WVO4 (Pmma)

The starting structure is that of VO2 (Pnma), with 1/2 of the V replaced by W in one ordered arrangement.

How was it computed?
VASP relaxed the cell in PBE, with PBE PAW potentials (O, V_sv, W_sv), a 520 eV cutoff, Gaussian smearing of 0.1 eV.

Computing times, on virtual CPUs of a shared server
Method | k-points | One run
PBE (VASP) | 9×4×6 | 3.6 min on 16 CPUs
One run is the wall time to compute the 12-atom cell from scratch, at fixed geometry with those k-points, plus any analysis of its bands, orbitals and charges, which differs between methods.

A machine-learned potential finds that this structure, once disturbed, distorts and gains at least 7 meV per atom. The density of states is a broadened average over interpolated bands, and can be 20% or more from the value at the Fermi level itself. PBE often misses the gap of magnetic compounds like this one. The spins were started parallel, and another order may lie lower. The k-mesh alone can make changes of about 3% in the density of states, so its trend here is hardly resolved.

Where are the atoms?
The crystal is orthorhombic, Pmma (No. 51), with a = 5.808 Å, b = 3.942 Å, c = 9.157 Å. Its sites are O 2e (1/4, 0, 0.338), 2d (0, 1/2, 1/2), 2a (0, 0, 0), 2f (1/4, 1/2, 0.159); V 2e (1/4, 0, 0.111); W 2f (1/4, 1/2, 0.369).

What does the calculation predict?
Property | PBE
Formation energy (eV/atom) | −1.989
Spin moment per atom (μB) | 0.22
Volume per atom (Å³) | 17.47
Density of states within 0.4 eV of E_F (states/eV per atom) | 0.52

It has no band gap in PBE, and the states at the Fermi level are mainly V d and W d. The machine-learned potential PET-OMat-S has no result, as it relaxes the parent to another structure.